YRh3Al2 (P6/mmm)

This crystal was derived from YCu3Al2 (P6/mmm) by replacing Cu by Rh.

The geometry is from r2SCAN (our DFT code, 500 eV cutoff) under symmetry constraints. Values from the hybrid HSE06 (our DFT code) follow a separate relaxation.

Computing times, on virtual CPUs of a shared AMD EPYC server
Method | k-points | One run
r2SCAN (our DFT code) | 9×9×10 | 30 s on 1 CPU
r2SCAN+SOC (our DFT code) | 9×9×10 | 85 s on 1 CPU
HSE06 (our DFT code) | 7×7×8 | 45 s on 4 CPUs
PBEsol+DMFT (w2dynamics) | 14×10×10 | not given
One run is the wall time to compute the 6-atom cell from scratch, at fixed geometry with those k-points, plus any analysis of its bands, orbitals and charges, which differs between methods. DMFT's k-points and times are for primitive cells, which can have fewer atoms, and one run covers its bands and all the iterations of its loop.

The plasma energy is the unscreened one, from the bands' slopes on the Fermi surface, which was sampled on a fine grid of its own, and not on the k-mesh. It is not the plasmon's energy, which is shifted by transitions between bands. Among metals that have been measured, Drude fits to optical data mostly come within 10% of such values for simple and noble metals. They are up to about 40% lower for transition metals and their compounds, and lower still for strongly correlated ones. The mean over directions is a root mean square, and can be far from the value in any one direction: here the values in the basal plane and along c differ by a factor of up to 2.8. The product ρλ of resistivity and mean free path follows from the Fermi surface alone, which was sampled on a fine grid of its own, and not on the k-mesh. It assumes one mean free path λ for all electrons, and gives neither ρ nor λ by itself. The smaller it is, the less resistivity a thin film's or wire's surfaces add. As a guide to real films it is rough: among metals that have been measured, fits to resistivity against thickness match it for some, and are larger for most, at times tenfold. The mean over directions is a harmonic one, and can be far from the value in any one direction: here the values in the basal plane and along c differ by a factor of up to 5.5. HSE06 tends to make a metal's bands too wide and its moments too large, so a GGA is often nearer to measurement.

data_YRh3Al2
_symmetry_space_group_name_H-M 'P6/mmm'
_symmetry_Int_Tables_number 191
_cell_length_a 5.59
_cell_length_b 5.59
_cell_length_c 3.705
_cell_angle_alpha 90
_cell_angle_beta 90
_cell_angle_gamma 120
loop_
_atom_site_label
_atom_site_fract_x
_atom_site_fract_y
_atom_site_fract_z
Al1 0.3333 0.6667 0
Rh1 0 0.5 0.5
Y1 0 0 0

Property | Method and value
Formation energy (eV/atom) | r2SCAN gives −0.950, HSE06 gives −1.110
Volume per atom (Å³) | r2SCAN gives 16.71, HSE06 gives 16.60
Drude plasma energy (mean over directions), in eV | r2SCAN gives 5.06
Resistivity times mean free path, ρλ (mean over directions), in 10⁻¹⁶ Ω m² | r2SCAN gives 12.8

It has no band gap in r2SCAN, and the states at the Fermi level are mainly Rh d and Al p. It has none in HSE06 either. Dynamical mean-field theory (PBEsol+DMFT in w2dynamics; U = 4.5 eV and J = 0.67 eV on Rh d) describes the paramagnet at 600 K. Such results depend on U and J. The paramagnet is a Fermi liquid. It has a mass enhancement of 1.1 and no large unscreened d moment.

At 0 K, PBEsol in our DFT code finds an imaginary vibration in a supercell of 324 atoms, which may only come from too few k-points, though BEEF-vdW in the program VASP finds no imaginary vibration at the zone centre.